Relaxed structures: K2Sb2SSe3

Hydrostatic pressure was applied to K2Sb2SSe3. The atoms and the lattice relaxed at each pressure.

K2Sb2SSe3 (P1), relaxed in PBEsol (VASP):
8
Lattice="6.3242 0.0548 -0.01 -0.3415 6.4956 0.0125 -2.4447 -2.7448 6.0788" pbc="T T T"
Sb 3.339 2.945 0.134
Se 3.15 0.367 0.265
S 3.523 2.871 2.916
Sb 3.371 0.444 3.122
K 0.358 3.282 3.124
Se 0.804 0.056 3.345
K 3.874 -2.673 6.044
Se 3.452 0.577 6.005

K2Sb2SSe3 (P1), relaxed in r2SCAN (VASP):
8
Lattice="6.4873 0.0303 0.0154 -0.3762 6.5945 -0.0186 -2.4722 -2.8041 6.1014" pbc="T T T"
Sb 3.437 2.965 0.142
Se 3.232 0.394 0.252
S 3.616 2.852 2.95
Sb 3.441 0.431 3.127
K 0.375 3.317 3.108
Se 0.886 0.052 3.353
Se 3.507 0.534 6.041
K 4.01 -2.759 6.115

K2Sb2SSe3 (P1), at 2 GPa, relaxed in HSE06 (VASP):
8
Lattice="6.2555 0.1354 -0.0042 -0.2516 6.3697 0.0022 -2.4507 -2.7347 5.9866" pbc="T T T"
Sb 3.313 2.971 0.139
Se 3.137 0.417 0.246
S 3.517 2.838 2.884
Sb 3.365 0.43 3.067
K 0.378 3.24 3.072
Se 0.825 0.072 3.275
Se 3.39 0.592 5.928
K -2.681 3.64 5.972

K2Sb2SSe3 (P1), at 2 GPa, relaxed in PBEsol (VASP):
8
Lattice="6.0539 0.236 -0.1279 -0.1389 6.2293 0.0915 -2.5342 -2.6379 5.9762" pbc="T T T"
Sb 3.194 2.992 0.08
Se 3.069 0.405 0.229
S 3.362 2.921 2.807
Sb 3.261 0.488 3.036
Se 0.679 0.095 3.202
K 0.322 3.206 3.153
Se 3.23 0.747 5.887
K -2.624 3.619 5.974

K2Sb2SSe3 (P1), at 2 GPa, relaxed in r2SCAN (VASP):
8
Lattice="6.2222 0.2248 -0.0905 -0.1583 6.331 0.0603 -2.56 -2.7037 5.9885" pbc="T T T"
Sb 3.303 3.022 0.098
Se 3.154 0.449 0.218
S 3.473 2.907 2.846
Sb 3.337 0.479 3.045
K 0.35 3.24 3.131
Se 0.783 0.088 3.208
Se 3.283 0.715 5.919
K -2.665 3.652 5.99

K2Sb2SSe3 (P1), at 4 GPa, relaxed in HSE06 (VASP):
8
Lattice="6.0095 0.4914 -0.3527 0.1303 6.1883 0.3391 -2.8722 -2.4856 5.8746" pbc="T T T"
Se 5.721 3.609 -0.102
Sb 3.214 3.126 -0.023
Se 3.137 0.586 0.204
S 3.257 3.143 2.666
Se 0.687 0.24 3.033
Sb 3.198 0.743 2.967
K 0.245 3.347 3.33
K -2.617 3.704 6.024

K2Sb2SSe3 (P1), at 4 GPa, relaxed in PBEsol (VASP):
8
Lattice="5.8318 0.7225 -0.5568 0.3717 6.0796 0.5272 -3.0909 -2.3706 5.8682" pbc="T T T"
Se 5.684 3.745 -0.163
Se 3.112 0.631 0.189
S 3.11 3.383 2.557
Sb 3.086 0.981 2.944
Se 0.565 0.373 2.961
K 0.198 3.462 3.459
Sb 0.07 0.81 5.739
K -2.559 3.646 6.138

K2Sb2SSe3 (P1), at 4 GPa, relaxed in r2SCAN (VASP):
8
Lattice="5.9902 0.6093 -0.4373 0.2522 6.171 0.4118 -2.9956 -2.4641 5.8839" pbc="T T T"
Se 5.756 3.709 -0.122
Se 3.16 0.643 0.184
S 3.231 3.245 2.635
Se 0.654 0.285 2.995
Sb 3.169 0.832 2.954
K 0.231 3.398 3.395
Sb 0.247 0.73 5.821
K -2.592 3.686 6.077

K2Sb2SSe3 (P1), at 6 GPa, relaxed in HSE06 (VASP):
8
Lattice="5.8348 0.7645 -0.5725 0.4185 6.0664 0.572 -3.1111 -2.3583 5.8222" pbc="T T T"
Se 5.669 3.756 -0.152
Se 3.144 0.676 0.198
S 3.103 3.396 2.537
Se 0.608 0.409 2.936
Sb 3.087 1.025 2.94
K 0.184 3.512 3.467
Sb 0.077 0.83 5.676
K -2.494 3.603 6.142

K2Sb2SSe3 (P1), at 6 GPa, relaxed in PBEsol (VASP):
8
Lattice="5.7292 0.9027 -0.7002 0.567 5.971 0.7067 -3.2507 -2.2582 5.8262" pbc="T T T"
Se 5.676 3.804 -0.182
Se 3.14 0.653 0.199
S 2.998 3.586 2.47
Se 0.509 0.511 2.904
Sb 2.991 1.206 2.934
K 0.145 3.594 3.541
Sb -0.065 0.924 5.618
K -2.455 3.549 6.265

K2Sb2SSe3 (P1), at 6 GPa, relaxed in r2SCAN (VASP):
8
Lattice="5.8567 0.807 -0.5917 0.4649 6.0569 0.5851 -3.1569 -2.3641 5.8381" pbc="T T T"
Se 5.722 3.791 -0.156
Se 3.167 0.696 0.181
S 3.119 3.424 2.545
Se 0.594 0.416 2.93
Sb 3.082 1.034 2.934
K 0.185 3.52 3.482
Sb 0.073 0.862 5.691
K -2.478 3.58 6.172

K2Sb2SSe3 (P1), at 8 GPa, relaxed in HSE06 (VASP):
8
Lattice="5.7438 0.8741 -0.6575 0.5398 5.9748 0.6747 -3.2089 -2.2739 5.7854" pbc="T T T"
Se 5.648 3.79 -0.167
Se 3.141 0.686 0.203
S 3.019 3.511 2.476
Se 0.558 0.487 2.897
Sb 3.012 1.156 2.928
K 0.149 3.576 3.507
Sb -0.026 0.908 5.59
K -2.434 3.542 6.202

K2Sb2SSe3 (P1), at 8 GPa, relaxed in PBEsol (VASP):
8
Lattice="5.6614 0.9393 -0.7336 0.609 5.8934 0.7273 -3.2728 -2.2231 5.7842" pbc="T T T"
Se 5.639 3.794 -0.193
Se 3.116 0.642 0.19
S 2.955 3.613 2.427
Se 0.473 0.526 2.86
Sb 2.943 1.236 2.9
K 0.146 3.573 3.542
Sb -0.11 0.942 5.559
K -2.434 3.496 6.232

K2Sb2SSe3 (P1), at 8 GPa, relaxed in r2SCAN (VASP):
8
Lattice="5.7707 0.9021 -0.67 0.5707 5.9772 0.6846 -3.245 -2.2802 5.7996" pbc="T T T"
Se 5.691 3.821 -0.171
Se 3.165 0.699 0.192
S 3.035 3.534 2.485
Se 0.549 0.489 2.895
Sb 3.013 1.163 2.925
K 0.15 3.584 3.518
Sb -0.023 0.933 5.606
K -2.427 3.535 6.23
